Relaxed structures from a DFT study of C on O's site in ZrO2 (P21/c)

They can include metastable forms and reference structures, such as a clean host or a free molecule. Learned potentials proposed many of the starting structures, and made any amorphous part.

A periodic cell (CO47Zr24, charge +1, atomic moments summing to 0.6 μB), relaxed in r2SCAN:
72
Lattice="6.0144 -5.2253 -5.2696 6.0144 5.2253 -5.2696 3.4302 0 10.5104" pbc="T T T"
O 8.508 0.876 -7.066
Zr 10.181 -0.299 -6.731
Zr 7.311 -2.851 -6.376
Zr 7.329 2.384 -6.368
O 9.01 -1.77 -6.014
O 10.801 1.248 -5.352
O 6.203 3.951 -5.158
O 6.238 -1.287 -5.124
O 11.368 -1.302 -5.133
O 8.053 -3.634 -4.557
O 8.022 1.819 -4.388
Zr 9.748 2.873 -4.121
Zr 9.678 -2.504 -4.017
Zr 12.009 0.174 -3.771
Zr 6.891 0.217 -3.723
O 8.658 -0.768 -3.489
O 5.401 -3.935 -2.704
O 10.457 1.339 -2.746
O 5.32 1.357 -2.732
O 10.958 -1.352 -2.489
O 5.761 -1.333 -2.506
O 5.801 3.895 -2.501
C 8.322 -3.074 -2.047
O 2.507 0.898 -1.863
O 12.813 0.908 -1.893
O 7.626 0.822 -1.755
Zr 9.425 -0.151 -1.575
Zr 14.503 -0.233 -1.572
Zr 4.213 -0.185 -1.512
Zr 6.27 -2.831 -1.087
O 8.273 -2.029 -1.093
Zr 6.447 2.414 -1.079
O 3.015 -1.693 -0.754
O 8.158 3.623 -0.809
O 4.899 1.26 -0.109
O 10.065 1.292 -0.14
O 5.357 -1.277 0.132
O 10.416 -1.268 0.099
O 7.24 -3.61 0.667
O 7.275 1.73 0.773
O 12.4 1.694 0.791
Zr 8.962 -2.482 1.111
Zr 8.966 2.849 1.085
Zr 0.788 0.169 1.451
Zr 6.108 0.221 1.478
Zr 11.175 0.202 1.511
O 7.78 -0.962 1.743
O 12.883 -0.928 1.848
O 7.736 4.303 1.832
O 2.553 -0.775 1.922
O 9.603 -3.906 2.487
O 4.648 1.273 2.503
O 9.626 1.332 2.484
O 10.101 -1.367 2.731
O 10.088 3.873 2.735
O 4.921 -1.354 2.752
O 6.887 0.885 3.409
Zr 3.448 -0.191 3.745
Zr 8.555 -0.23 3.72
Zr 5.646 2.376 4.13
Zr 5.63 -2.836 4.153
O 7.34 -1.723 4.454
O 7.306 3.519 4.473
O 9.129 -3.966 5.115
O 4.067 1.265 5.15
O 9.195 1.256 5.128
O 4.527 -1.267 5.361
O 6.384 1.704 6.041
Zr 8.086 -2.395 6.354
Zr 8.073 2.814 6.37
Zr 5.197 0.201 6.779
O 6.884 -0.916 7.089

A periodic cell (CO47Zr24, charge +3, atomic moments summing to 0.7 μB), relaxed in r2SCAN:
72
Lattice="6.0144 -5.2253 -5.2696 6.0144 5.2253 -5.2696 3.4302 0 10.5104" pbc="T T T"
O 8.607 0.967 -7.125
Zr 10.246 -0.215 -6.761
Zr 7.343 -2.822 -6.368
Zr 7.37 2.4 -6.355
O 9.028 -1.701 -6.016
O 10.95 1.312 -5.319
O 6.249 -1.269 -5.148
O 11.337 -1.297 -5.137
O 6.255 3.957 -5.149
O 8.124 1.731 -4.466
O 8.089 -3.54 -4.365
Zr 9.765 -2.389 -4.14
Zr 9.828 2.829 -4.145
Zr 11.987 0.11 -3.676
Zr 6.907 0.248 -3.749
O 8.602 -0.879 -3.394
O 5.473 -3.884 -2.738
O 10.481 1.312 -2.719
O 5.334 1.353 -2.736
O 5.796 -1.314 -2.535
O 10.934 -1.331 -2.496
O 5.816 3.899 -2.513
O 12.948 1.05 -2.056
O 2.537 0.926 -1.846
O 7.705 1.015 -1.848
Zr 14.562 -0.203 -1.571
Zr 4.214 -0.211 -1.532
Zr 9.342 -0.199 -1.504
Zr 6.383 -2.754 -1.145
Zr 6.383 2.405 -1.124
C 7.567 -4.823 -0.81
O 8.183 -1.829 -0.828
O 3.03 -1.653 -0.705
O 7.869 4.291 -0.655
O 4.932 1.267 -0.131
O 10.07 1.286 -0.116
O 5.43 -1.297 0.085
O 10.52 -1.273 0.12
O 7.519 -4.085 0.388
O 12.485 1.625 0.696
O 7.33 1.76 0.664
Zr 9.063 -2.411 1.063
Zr 9.005 2.827 1.186
Zr 0.871 0.138 1.477
Zr 6.155 0.241 1.452
Zr 11.238 0.222 1.516
O 7.779 -0.988 1.776
O 12.907 -0.927 1.896
O 2.603 -0.882 1.997
O 7.668 4.152 1.978
O 9.656 -3.891 2.451
O 4.536 1.331 2.479
O 9.665 1.354 2.503
O 5.063 -1.375 2.684
O 10.116 -1.347 2.733
O 10.115 3.905 2.739
O 6.893 0.951 3.321
Zr 3.676 -0.182 3.67
Zr 8.555 -0.232 3.725
Zr 5.66 -2.875 4.143
Zr 5.715 2.425 4.138
O 7.307 -1.65 4.491
O 7.298 3.636 4.556
O 9.217 -3.952 5.109
O 4.171 1.283 5.101
O 9.221 1.28 5.12
O 4.454 -1.311 5.321
O 6.456 1.675 6.013
Zr 8.123 -2.389 6.329
Zr 8.094 2.844 6.37
Zr 5.231 0.219 6.776
O 6.863 -0.969 7.127

A periodic cell (CO47Zr24, charge +3, atomic moments summing to 0.6 μB), relaxed in r2SCAN:
72
Lattice="6.0144 -5.2253 -5.2696 6.0144 5.2253 -5.2696 3.4302 0 10.5104" pbc="T T T"
O 8.554 0.884 -7.086
Zr 10.224 -0.184 -6.728
Zr 7.338 -2.804 -6.401
Zr 7.35 2.385 -6.35
O 9.068 -1.728 -6.074
O 10.867 1.291 -5.358
O 6.256 -1.265 -5.153
O 11.352 -1.312 -5.117
O 6.219 3.933 -5.13
O 8.09 -3.47 -4.42
O 8.079 1.764 -4.442
Zr 9.822 2.812 -4.157
Zr 9.788 -2.35 -4.143
Zr 12.076 0.203 -3.764
Zr 6.898 0.239 -3.73
O 8.628 -0.821 -3.461
O 5.531 -3.827 -2.746
O 10.493 1.341 -2.736
O 5.337 1.5 -2.733
O 5.79 -1.268 -2.515
O 10.946 -1.334 -2.529
O 6.194 4.179 -2.222
O 12.836 0.867 -1.87
O 2.496 0.894 -1.849
O 7.68 0.93 -1.802
Zr 14.544 -0.213 -1.576
Zr 4.185 -0.232 -1.54
Zr 9.399 -0.209 -1.535
C 7.131 4.922 -1.432
Zr 6.423 -2.779 -1.06
Zr 6.39 2.289 -1.044
O 8.255 -1.871 -0.941
O 3.044 -1.724 -0.794
O 7.912 3.978 -0.829
O 4.903 1.215 -0.098
O 10.066 1.265 -0.102
O 5.414 -1.314 0.088
O 10.555 -1.276 0.094
O 7.298 1.745 0.74
O 7.241 -3.5 0.768
O 12.441 1.691 0.785
Zr 8.982 -2.426 1.061
Zr 9.022 2.788 1.186
Zr 0.909 0.223 1.369
Zr 6.112 0.201 1.496
Zr 11.255 0.19 1.507
O 7.818 -0.877 1.75
O 2.683 -0.81 1.812
O 7.782 4.3 1.813
O 13.12 -0.876 1.85
O 9.621 -3.894 2.459
O 4.473 1.342 2.496
O 9.675 1.337 2.508
O 5.025 -1.351 2.723
O 10.135 -1.344 2.715
O 10.125 3.874 2.738
O 6.815 0.885 3.38
Zr 3.591 -0.189 3.642
Zr 8.538 -0.24 3.708
Zr 5.598 2.413 4.098
Zr 5.655 -2.881 4.16
O 7.345 -1.728 4.437
O 7.323 3.483 4.39
O 9.208 -3.948 5.081
O 4.039 1.246 5.095
O 9.189 1.25 5.12
O 4.423 -1.321 5.315
O 6.33 1.707 6.007
Zr 8.008 2.749 6.226
Zr 8.134 -2.373 6.348
Zr 5.159 0.19 6.766
O 6.888 -0.892 7.058

A periodic cell (CO47Zr24, charge +6), relaxed in HSE06:
72
Lattice="6.0144 -5.2253 -5.2696 6.0144 5.2253 -5.2696 3.4302 0 10.5104" pbc="T T T"
O 8.552 0.879 -7.095
Zr 10.21 -0.278 -6.792
Zr 7.318 -2.761 -6.364
Zr 7.34 2.358 -6.36
O 9.084 -1.752 -5.866
O 10.77 1.225 -5.263
O 11.565 -1.245 -5.235
O 6.166 3.881 -5.161
O 6.283 -1.286 -5.098
O 8.058 1.687 -4.359
Zr 10.242 -2.417 -4.29
Zr 9.688 2.871 -4.068
O 7.976 -3.322 -3.925
Zr 6.775 0.233 -3.734
Zr 12.151 0.255 -3.725
O 8.491 -1.323 -3.216
C 8.095 -2.518 -2.948
O 5.353 1.303 -2.736
O 10.514 1.364 -2.695
O 5.48 -3.999 -2.599
O 10.983 -1.267 -2.613
O 5.764 -1.385 -2.468
O 5.808 3.827 -2.548
O 12.915 0.98 -1.923
O 8.03 -2.91 -1.756
O 7.723 0.715 -1.81
O 2.514 0.925 -1.693
Zr 4.174 -0.201 -1.497
Zr 14.541 -0.244 -1.535
Zr 9.572 -0.014 -1.534
Zr 6.629 2.359 -1.144
Zr 6.072 -2.798 -0.934
O 8.272 3.536 -0.83
O 3.012 -1.731 -0.688
O 5.002 1.277 -0.127
O 10.163 1.286 -0.088
O 10.252 -1.321 0.008
O 5.303 -1.269 0.18
O 7.265 -3.487 0.598
O 12.503 1.633 0.788
O 7.284 1.737 0.774
Zr 8.99 2.837 1.132
Zr 9.006 -2.522 1.199
Zr 0.737 -0.021 1.496
Zr 11.212 0.21 1.549
Zr 6.149 0.203 1.551
O 7.79 -0.967 1.767
O 7.804 4.349 1.837
O 12.862 -0.984 1.907
O 2.556 -0.72 1.966
O 9.657 1.316 2.508
O 4.546 1.363 2.513
O 9.661 -3.894 2.552
O 10.118 -1.376 2.754
O 4.958 -1.34 2.789
O 10.1 3.862 2.777
O 6.842 0.881 3.418
Zr 8.541 -0.207 3.726
Zr 3.575 -0.263 3.805
Zr 5.727 -2.808 4.211
Zr 5.616 2.385 4.161
O 7.397 -1.708 4.532
O 7.238 3.561 4.504
O 9.184 1.241 5.145
O 9.336 -3.982 5.19
O 4.029 1.235 5.17
O 4.582 -1.285 5.414
O 6.331 1.69 6.048
Zr 8.013 2.764 6.35
Zr 8.11 -2.412 6.387
Zr 5.205 0.17 6.841
O 6.896 -0.918 7.162

A periodic cell (CO47Zr24, charge +5, net moment 1 μB), relaxed in HSE06:
72
Lattice="6.0144 -5.2253 -5.2696 6.0144 5.2253 -5.2696 3.4302 0 10.5104" pbc="T T T"
O 8.546 0.875 -7.078
Zr 10.214 -0.28 -6.77
Zr 7.338 2.356 -6.351
Zr 7.323 -2.764 -6.335
O 9.086 -1.77 -5.916
O 10.797 1.239 -5.287
O 11.528 -1.252 -5.208
O 6.177 3.9 -5.154
O 6.252 -1.27 -5.105
O 8.052 1.7 -4.35
Zr 10.154 -2.473 -4.245
Zr 9.704 2.858 -4.082
O 7.957 -3.283 -4.016
Zr 6.771 0.237 -3.715
Zr 12.126 0.228 -3.746
O 8.429 -1.174 -3.273
C 8.284 -2.475 -2.989
O 5.337 1.332 -2.72
O 10.495 1.327 -2.71
O 5.481 -3.976 -2.617
O 10.97 -1.312 -2.581
O 5.746 -1.355 -2.466
O 5.821 3.857 -2.538
O 12.894 0.956 -1.924
O 7.705 0.745 -1.775
O 8.086 -2.872 -1.744
O 2.495 0.901 -1.681
Zr 4.179 -0.199 -1.483
Zr 14.534 -0.245 -1.541
Zr 9.547 -0.043 -1.55
Zr 6.597 2.381 -1.119
Zr 6.13 -2.787 -0.98
O 8.262 3.549 -0.823
O 3.013 -1.732 -0.69
O 5.002 1.255 -0.114
O 10.148 1.276 -0.097
O 10.259 -1.317 0.025
O 5.325 -1.284 0.172
O 7.274 -3.507 0.601
O 12.485 1.643 0.8
O 7.282 1.742 0.795
Zr 8.991 2.833 1.128
Zr 9.009 -2.536 1.197
Zr 0.752 0.021 1.489
Zr 6.155 0.193 1.545
Zr 11.206 0.202 1.552
O 7.8 -0.979 1.766
O 7.8 4.345 1.833
O 12.88 -0.957 1.895
O 2.563 -0.717 1.959
O 4.577 1.286 2.529
O 9.656 1.311 2.51
O 9.656 -3.898 2.555
O 4.956 -1.379 2.786
O 10.126 -1.383 2.763
O 10.097 3.855 2.775
O 6.854 0.867 3.431
Zr 8.548 -0.217 3.734
Zr 3.583 -0.269 3.8
Zr 5.716 -2.832 4.207
Zr 5.621 2.372 4.161
O 7.387 -1.725 4.517
O 7.249 3.545 4.497
O 9.179 1.255 5.145
O 9.297 -3.985 5.182
O 4.049 1.221 5.183
O 4.586 -1.294 5.413
O 6.334 1.706 6.071
Zr 8.106 -2.408 6.384
Zr 8.023 2.783 6.359
Zr 5.207 0.171 6.847
O 6.895 -0.911 7.155

A periodic cell (CO47Zr24, charge +4), relaxed in HSE06:
72
Lattice="6.0144 -5.2253 -5.2696 6.0144 5.2253 -5.2696 3.4302 0 10.5104" pbc="T T T"
O 8.495 0.839 -7.08
Zr 10.162 -0.287 -6.792
Zr 7.346 2.386 -6.374
O 9.059 -1.86 -5.987
O 10.791 1.265 -5.327
O 6.305 -1.294 -5.153
O 11.457 -1.234 -5.209
O 6.189 3.931 -5.153
O 7.994 1.859 -4.363
Zr 10.029 -2.294 -4.153
Zr 9.718 2.867 -4.123
Zr 6.949 0.185 -3.752
Zr 12.134 0.247 -3.766
O 8.088 -3.28 -3.618
O 8.823 -0.66 -3.615
O 5.365 1.329 -2.739
O 10.54 1.374 -2.735
O 5.38 -3.956 -2.65
O 11.071 -1.304 -2.571
O 5.777 -1.363 -2.52
O 5.807 3.872 -2.538
C 8.099 -3.354 -2.321
O 12.926 0.976 -1.946
O 7.655 0.719 -1.75
Zr 9.493 -0.101 -1.671
O 2.473 0.877 -1.744
O 8.348 -2.291 -1.614
Zr 14.548 -0.239 -1.563
Zr 4.201 -0.159 -1.537
Zr 6.521 2.359 -1.122
Zr 6.11 -2.793 -1.02
O 8.214 3.546 -0.861
O 3.066 -1.751 -0.779
O 10.135 1.284 -0.159
O 4.917 1.301 -0.097
O 10.315 -1.297 0.007
O 5.348 -1.264 0.117
O 7.268 -3.521 0.538
O 12.49 1.654 0.759
O 7.257 1.753 0.771
Zr 8.986 -2.493 1.104
Zr 8.978 2.824 1.08
Zr 0.762 0.038 1.532
Zr 6.096 0.238 1.514
Zr 11.197 0.214 1.477
O 7.764 -0.956 1.702
O 7.81 4.358 1.806
O 12.873 -0.962 1.858
O 2.583 -0.737 1.879
O 9.634 -3.869 2.488
O 9.65 1.329 2.455
O 4.536 1.372 2.531
O 10.093 -1.358 2.685
O 10.098 3.873 2.749
O 4.943 -1.33 2.754
O 6.846 0.883 3.391
Zr 8.543 -0.196 3.691
Zr 3.512 -0.272 3.768
Zr 10.727 -2.75 4.047
Zr 5.693 -2.828 4.167
Zr 5.638 2.384 4.152
O 7.398 -1.712 4.474
O 7.296 3.536 4.468
O 4.047 1.223 5.146
O 9.205 1.239 5.107
O 9.409 -3.957 5.19
O 4.561 -1.293 5.377
O 6.351 1.709 6.049
Zr 8.123 -2.377 6.346
Zr 8.067 2.764 6.344
Zr 5.2 0.176 6.801
O 6.906 -0.892 7.098

A periodic cell (CO47Zr24, charge +3, net moment 1 μB), relaxed in HSE06:
72
Lattice="6.0144 -5.2253 -5.2696 6.0144 5.2253 -5.2696 3.4302 0 10.5104" pbc="T T T"
O 8.49 0.834 -7.072
Zr 10.165 -0.282 -6.773
Zr 7.346 2.392 -6.375
O 9.034 -1.86 -5.972
O 10.815 1.26 -5.348
O 6.297 -1.282 -5.171
O 11.425 -1.251 -5.194
O 6.202 3.952 -5.152
O 8.017 1.847 -4.38
Zr 9.969 -2.334 -4.117
Zr 9.755 2.863 -4.146
Zr 6.94 0.197 -3.754
Zr 12.101 0.233 -3.764
O 8.787 -0.693 -3.574
O 8.069 -3.308 -3.519
O 5.346 -3.943 -2.683
O 5.364 1.348 -2.745
O 10.519 1.36 -2.74
O 11.044 -1.323 -2.56
O 5.778 -1.346 -2.544
O 5.812 3.898 -2.524
C 8.145 -3.47 -2.157
O 12.898 0.951 -1.922
O 7.648 0.739 -1.755
O 2.471 0.88 -1.756
Zr 14.548 -0.229 -1.572
Zr 9.469 -0.139 -1.648
Zr 4.211 -0.167 -1.541
O 8.343 -2.288 -1.423
Zr 6.189 -2.804 -1.085
Zr 6.511 2.377 -1.115
O 8.203 3.564 -0.861
O 3.065 -1.745 -0.793
O 10.115 1.285 -0.161
O 4.905 1.297 -0.109
O 10.37 -1.28 0.022
O 5.363 -1.255 0.097
O 7.245 -3.539 0.598
O 12.475 1.669 0.757
O 7.259 1.758 0.764
Zr 8.972 -2.497 1.044
Zr 8.979 2.838 1.072
Zr 0.776 0.086 1.539
Zr 6.102 0.229 1.491
Zr 11.196 0.215 1.473
O 7.787 -0.94 1.677
O 7.797 4.352 1.808
O 12.876 -0.956 1.863
O 2.584 -0.751 1.854
O 9.621 -3.87 2.461
O 9.653 1.337 2.453
O 4.593 1.365 2.505
O 10.092 -1.356 2.668
O 4.947 -1.334 2.729
O 10.1 3.881 2.742
O 6.865 0.875 3.389
Zr 3.491 -0.233 3.733
Zr 8.551 -0.197 3.681
Zr 10.717 -2.745 4.021
Zr 5.654 2.38 4.14
Zr 5.669 -2.826 4.153
O 7.396 -1.723 4.448
O 7.315 3.532 4.463
O 4.086 1.228 5.139
O 9.209 1.25 5.105
O 9.406 -3.941 5.168
O 4.557 -1.29 5.374
O 6.375 1.714 6.047
Zr 8.12 -2.374 6.333
Zr 8.081 2.788 6.344
Zr 5.202 0.185 6.784
O 6.908 -0.886 7.083

A periodic cell (CO47Zr24, charge +2), relaxed in HSE06:
72
Lattice="6.0144 -5.2253 -5.2696 6.0144 5.2253 -5.2696 3.4302 0 10.5104" pbc="T T T"
O 8.482 0.836 -7.067
Zr 10.165 -0.278 -6.758
Zr 7.349 2.401 -6.369
O 9.023 -1.852 -5.965
O 10.827 1.252 -5.362
O 6.29 -1.27 -5.179
O 11.407 -1.264 -5.176
O 6.204 3.966 -5.141
O 8.036 1.833 -4.393
Zr 9.78 2.869 -4.161
Zr 9.925 -2.367 -4.089
Zr 6.941 0.207 -3.752
Zr 12.086 0.228 -3.769
O 8.077 -3.349 -3.545
O 8.766 -0.712 -3.546
O 5.295 -3.926 -2.72
O 5.371 1.364 -2.749
O 10.507 1.352 -2.743
O 5.775 -1.333 -2.561
O 11.02 -1.333 -2.546
O 5.809 3.92 -2.506
C 8.154 -3.595 -2.096
O 12.879 0.941 -1.909
O 7.64 0.748 -1.754
O 2.475 0.888 -1.759
Zr 9.451 -0.154 -1.631
Zr 14.547 -0.221 -1.568
Zr 4.222 -0.169 -1.536
O 8.315 -2.315 -1.35
Zr 6.244 -2.829 -1.152
Zr 6.509 2.396 -1.106
O 3.065 -1.737 -0.802
O 8.201 3.563 -0.847
O 10.107 1.286 -0.165
O 4.905 1.3 -0.12
O 10.383 -1.269 0.028
O 5.367 -1.239 0.087
O 7.231 -3.55 0.636
O 12.458 1.679 0.757
O 7.266 1.758 0.761
Zr 8.955 -2.506 1.014
Zr 8.98 2.85 1.065
Zr 6.111 0.218 1.472
Zr 11.194 0.217 1.472
Zr 0.789 0.142 1.561
O 7.809 -0.932 1.672
O 2.583 -0.78 1.841
O 7.787 4.344 1.82
O 12.874 -0.953 1.867
O 9.618 -3.87 2.451
O 9.658 1.343 2.451
O 4.655 1.359 2.487
O 10.102 -1.359 2.668
O 4.961 -1.336 2.712
O 10.097 3.887 2.746
O 6.889 0.878 3.394
Zr 3.462 -0.196 3.702
Zr 8.559 -0.197 3.675
Zr 10.719 -2.746 4.021
Zr 5.653 -2.817 4.145
Zr 5.668 2.373 4.139
O 7.391 -1.723 4.434
O 7.319 3.54 4.467
O 4.117 1.239 5.144
O 9.215 1.259 5.103
O 9.392 -3.933 5.153
O 4.563 -1.287 5.386
O 6.397 1.713 6.049
Zr 8.111 -2.368 6.324
Zr 8.091 2.809 6.35
Zr 5.206 0.193 6.78
O 6.908 -0.882 7.079

A periodic cell (CO47Zr24, charge +1, net moment 1 μB), relaxed in HSE06:
72
Lattice="6.0144 -5.2253 -5.2696 6.0144 5.2253 -5.2696 3.4302 0 10.5104" pbc="T T T"
O 8.577 0.945 -7.116
Zr 10.272 -0.209 -6.786
Zr 7.324 -2.802 -6.371
Zr 7.346 2.408 -6.383
O 9.045 -1.712 -6.063
O 10.877 1.322 -5.347
O 6.225 -1.257 -5.172
O 11.363 -1.288 -5.172
O 6.221 3.979 -5.17
O 8.041 -3.481 -4.394
O 8.055 1.793 -4.441
Zr 9.783 -2.411 -4.17
Zr 9.769 2.869 -4.13
Zr 6.897 0.238 -3.756
Zr 11.994 0.157 -3.774
O 8.624 -0.861 -3.468
O 5.428 -3.853 -2.775
O 10.462 1.321 -2.768
O 5.326 1.38 -2.764
O 5.745 -1.27 -2.571
O 10.954 -1.334 -2.548
O 5.83 3.917 -2.52
O 12.88 1.006 -2.043
O 7.625 0.847 -1.846
O 2.496 0.921 -1.829
Zr 9.358 -0.208 -1.558
Zr 14.525 -0.201 -1.618
Zr 4.193 -0.165 -1.535
Zr 6.328 -2.681 -1.146
Zr 6.492 2.39 -1.118
O 8.285 3.343 -0.858
C 7.589 -4.408 -0.838
O 8.175 -1.72 -0.831
O 3.013 -1.663 -0.747
O 10.098 1.25 -0.143
O 4.888 1.282 -0.119
O 10.528 -1.272 0.1
O 5.338 -1.243 0.126
O 7.448 -3.787 0.43
O 12.446 1.676 0.712
O 7.235 1.688 0.776
Zr 9.028 -2.352 1.048
Zr 8.945 2.801 1.075
Zr 0.823 0.175 1.453
Zr 6.032 0.221 1.522
Zr 11.232 0.235 1.506
O 7.732 -0.981 1.81
O 12.935 -0.884 1.842
O 7.718 4.284 1.798
O 2.561 -0.772 1.938
O 9.633 -3.854 2.456
O 4.47 1.333 2.523
O 9.655 1.334 2.474
O 4.969 -1.393 2.712
O 10.109 -1.326 2.717
O 10.071 3.896 2.728
O 6.836 0.909 3.383
Zr 8.531 -0.219 3.695
Zr 3.435 -0.248 3.826
Zr 5.621 -2.849 4.116
Zr 5.649 2.395 4.132
O 7.313 -1.681 4.46
O 7.309 3.573 4.456
O 9.189 -3.95 5.077
O 4.131 1.286 5.141
O 9.206 1.285 5.094
O 4.526 -1.272 5.38
O 6.418 1.72 6.031
Zr 8.079 -2.361 6.309
Zr 8.087 2.844 6.342
Zr 5.191 0.234 6.777
O 6.854 -0.913 7.103

A periodic cell (CO47Zr24), relaxed in HSE06:
72
Lattice="6.0144 -5.2253 -5.2696 6.0144 5.2253 -5.2696 3.4302 0 10.5104" pbc="T T T"
O 8.592 0.957 -7.123
Zr 10.314 -0.198 -6.778
Zr 7.338 -2.805 -6.381
Zr 7.355 2.409 -6.38
O 9.031 -1.7 -6.081
O 10.777 1.372 -5.364
O 6.223 -1.256 -5.175
O 11.32 -1.342 -5.195
O 6.206 3.971 -5.181
O 8.036 -3.479 -4.415
O 8.033 1.812 -4.422
Zr 9.79 -2.403 -4.171
Zr 9.781 2.861 -4.11
Zr 12.116 0.168 -3.94
Zr 6.898 0.232 -3.752
O 8.623 -0.855 -3.49
O 5.467 -3.871 -2.769
O 10.476 1.332 -2.791
O 5.322 1.366 -2.765
O 10.96 -1.351 -2.574
O 5.753 -1.303 -2.566
O 5.846 3.901 -2.53
O 12.877 0.979 -2.025
O 7.623 0.819 -1.846
O 2.511 0.918 -1.835
Zr 9.405 -0.202 -1.597
Zr 14.51 -0.204 -1.622
Zr 4.206 -0.195 -1.534
Zr 6.379 -2.736 -1.104
Zr 6.492 2.37 -1.119
O 8.233 -1.724 -0.869
O 8.304 3.274 -0.897
O 2.989 -1.635 -0.723
C 7.406 -4.568 -0.57
O 10.114 1.253 -0.153
O 4.88 1.254 -0.116
O 5.353 -1.26 0.123
O 10.569 -1.248 0.087
O 7.414 -3.587 0.579
O 12.452 1.692 0.708
O 7.224 1.691 0.78
Zr 9.053 -2.32 1.045
Zr 8.961 2.784 1.06
Zr 0.819 0.167 1.422
Zr 6.008 0.215 1.534
Zr 11.257 0.248 1.503
O 7.745 -0.942 1.803
O 12.958 -0.871 1.836
O 7.757 4.256 1.806
O 2.544 -0.739 1.961
O 9.645 -3.846 2.454
O 4.442 1.332 2.529
O 9.665 1.334 2.467
O 4.953 -1.37 2.723
O 10.119 -1.313 2.713
O 10.09 3.893 2.733
O 6.832 0.917 3.381
Zr 8.526 -0.213 3.689
Zr 3.312 -0.206 3.88
Zr 5.623 -2.852 4.078
Zr 5.63 2.404 4.112
O 7.317 -1.677 4.451
O 7.309 3.557 4.455
O 9.181 -3.947 5.07
O 4.114 1.317 5.144
O 9.204 1.283 5.089
O 4.499 -1.248 5.385
O 6.412 1.718 6.03
Zr 8.092 -2.361 6.307
Zr 8.082 2.836 6.337
Zr 5.183 0.233 6.773
O 6.857 -0.921 7.1

A periodic cell (CO47Zr24, charge -1, net moment 1 μB), relaxed in HSE06:
72
Lattice="6.0144 -5.2253 -5.2696 6.0144 5.2253 -5.2696 3.4302 0 10.5104" pbc="T T T"
O 8.514 0.846 -7.08
Zr 10.284 -0.208 -6.817
Zr 7.348 -2.827 -6.364
Zr 7.352 2.386 -6.364
O 9.082 -1.74 -6.085
O 10.885 1.271 -5.378
O 6.247 -1.272 -5.156
O 11.409 -1.263 -5.168
O 6.231 3.933 -5.157
O 8.102 -3.461 -4.437
O 8.081 1.749 -4.438
Zr 9.844 -2.385 -4.179
Zr 9.84 2.821 -4.167
Zr 12.098 0.235 -3.77
Zr 6.913 0.205 -3.738
O 8.651 -0.869 -3.462
O 5.235 -3.869 -2.784
O 5.348 1.34 -2.761
O 10.485 1.313 -2.753
O 10.973 -1.361 -2.537
O 5.799 -1.334 -2.543
O 5.808 3.858 -2.524
O 7.644 0.818 -1.804
O 12.808 0.818 -1.811
O 2.509 0.87 -1.812
C 7.545 -4.514 -1.628
Zr 4.238 -0.217 -1.537
Zr 9.398 -0.24 -1.546
Zr 14.562 -0.225 -1.545
Zr 6.429 -2.816 -1.095
Zr 6.498 2.389 -1.112
O 8.281 3.364 -0.866
O 3.067 -1.765 -0.838
O 8.23 -1.795 -0.845
O 10.065 1.242 -0.129
O 4.912 1.284 -0.131
O 10.539 -1.276 0.097
O 5.339 -1.218 0.113
O 12.374 1.735 0.788
O 7.212 1.77 0.825
O 7.124 -3.327 0.969
Zr 8.938 -2.405 1.084
Zr 8.972 2.816 1.077
Zr 6.05 0.214 1.522
Zr 11.208 0.208 1.513
Zr 0.946 0.225 1.556
O 2.683 -0.867 1.768
O 12.928 -0.889 1.789
O 7.828 -0.801 1.768
O 7.814 4.381 1.768
O 9.632 -3.887 2.494
O 4.487 1.335 2.511
O 9.641 1.344 2.496
O 5.019 -1.402 2.708
O 10.098 -1.362 2.73
O 10.108 3.874 2.737
O 6.797 0.852 3.446
Zr 3.411 -0.246 3.741
Zr 8.532 -0.223 3.709
Zr 5.625 -2.862 4.135
Zr 5.621 2.385 4.158
O 7.363 -1.766 4.404
O 7.357 3.465 4.418
O 9.21 -3.952 5.111
O 9.204 1.251 5.122
O 4.077 1.264 5.157
O 4.544 -1.29 5.388
O 6.386 1.732 6.065
Zr 8.095 -2.402 6.339
Zr 8.113 2.829 6.34
Zr 5.189 0.215 6.78
O 6.913 -0.872 7.058

A periodic cell (CO47Zr24, charge -2), relaxed in HSE06:
72
Lattice="6.0144 -5.2253 -5.2696 6.0144 5.2253 -5.2696 3.4302 0 10.5104" pbc="T T T"
O 8.519 0.848 -7.072
Zr 10.324 -0.198 -6.818
Zr 7.361 -2.841 -6.365
Zr 7.355 2.391 -6.355
O 9.088 -1.725 -6.091
O 10.872 1.277 -5.357
O 6.25 -1.267 -5.163
O 11.413 -1.271 -5.165
O 6.222 3.932 -5.161
O 8.113 -3.462 -4.483
O 8.081 1.754 -4.429
Zr 9.834 -2.39 -4.188
Zr 9.856 2.828 -4.164
Zr 12.103 0.237 -3.777
Zr 6.914 0.2 -3.737
O 8.65 -0.875 -3.456
O 5.178 -3.866 -2.802
O 5.346 1.309 -2.769
O 10.488 1.319 -2.749
O 10.972 -1.354 -2.535
O 5.809 -1.349 -2.549
O 5.769 3.798 -2.544
O 7.642 0.816 -1.809
O 12.805 0.83 -1.813
O 2.524 0.871 -1.827
C 7.5 -4.53 -1.658
Zr 4.252 -0.232 -1.542
Zr 9.404 -0.238 -1.538
Zr 14.563 -0.22 -1.533
Zr 6.486 -2.881 -1.111
Zr 6.502 2.383 -1.112
O 8.297 3.315 -0.86
O 3.067 -1.764 -0.836
O 8.239 -1.738 -0.801
O 10.066 1.239 -0.124
O 4.915 1.282 -0.14
O 10.561 -1.27 0.103
O 5.337 -1.212 0.114
O 12.365 1.747 0.784
O 7.208 1.762 0.834
O 7.143 -3.336 0.963
Zr 8.953 -2.392 1.085
Zr 8.97 2.816 1.075
Zr 6.036 0.206 1.529
Zr 11.223 0.214 1.52
Zr 0.956 0.235 1.64
O 2.69 -0.857 1.763
O 12.925 -0.887 1.784
O 7.823 -0.805 1.785
O 7.817 4.385 1.766
O 9.639 -3.891 2.494
O 4.501 1.346 2.503
O 9.643 1.346 2.499
O 5.021 -1.397 2.707
O 10.101 -1.361 2.727
O 10.108 3.876 2.744
O 6.805 0.858 3.45
Zr 3.312 -0.197 3.729
Zr 8.536 -0.224 3.708
Zr 5.608 -2.84 4.135
Zr 5.615 2.38 4.154
O 7.356 -1.755 4.404
O 7.348 3.469 4.415
O 9.197 -3.937 5.098
O 9.206 1.25 5.122
O 4.074 1.285 5.163
O 4.534 -1.284 5.4
O 6.39 1.723 6.057
Zr 8.101 -2.406 6.333
Zr 8.115 2.826 6.336
Zr 5.186 0.21 6.772
O 6.911 -0.882 7.057
